Crystal record: Ta2CoSi2 (P4/mbm)

This crystal was modelled from Ta2RuSi2 (P4/mbm) by replacing Ru by Co.

Structure relaxed by r2SCAN in the program VASP. Also run on that structure: the hybrid HSE06 (VASP). Relaxed separately: PBEsol (GPAW) and the machine-learned potential PET-OMat-S.

Computing times, on virtual CPUs of a shared Intel Xeon server
Method | k-points | One run
r2SCAN (VASP) | 5×5×7 | not given
PBEsol (GPAW) | 5×5×7 | 1.8 min on 2 CPUs
TM (VASP) | 5×5×7 | not given
HSE06 (VASP) | 6×6×8 | not given
PET-OMat-S | n/a | under 1 s on 1 CPU
One run is the wall time to compute the 10-atom cell from scratch, at fixed geometry with those k-points, plus any analysis of its bands, orbitals and charges, which differs between methods. HSE06 (VASP) takes its exact exchange from every second k-point along each axis.

The properties listed below are for a state with no moment on Co. HSE06 tends to make a metal's bands too wide and its moments too large, so a GGA is often nearer to measurement. The density of states is a broadened average over interpolated bands, and can be 20% or more from the value at the Fermi level itself.

Property | r2SCAN | HSE06 | PBEsol | PET-OMat-S
Formation energy (eV/atom) | −0.444 | n/a | −0.540 | −0.500
Volume per atom (Å³) | 14.03 | n/a | 13.98 | 14.21
Bulk modulus (GPa) | 227 | n/a | 226 | 205
Density of states at E_F (states/eV per atom) | 0.72 | 0.39 | 0.82 | n/a
Shear modulus (GPa) | 99 | n/a | 106 | 115
Debye temperature from elasticity (K) | 409 | n/a | 422 | 440

It has no band gap in r2SCAN, and the states at the Fermi level are mainly Ta d and Co d. It has none in HSE06 either.

At 0 K, PET-OMat-S finds a vibration that is very soft or unstable.

The crystal is tetragonal (P4/mbm). Its primitive cell in POSCAR format:
Ta2CoSi2
1.0
5.936 0 0
0 5.936 0
0 0 3.983
Si Co Ta
4 2 4
Direct
0.3604 0.8604 0.5
0.6396 0.1396 0.5
0.1396 0.3604 0.5
0.8604 0.6396 0.5
0 0 0.5
0.5 0.5 0.5
0.168 0.668 0
0.832 0.332 0
0.332 0.168 0
0.668 0.832 0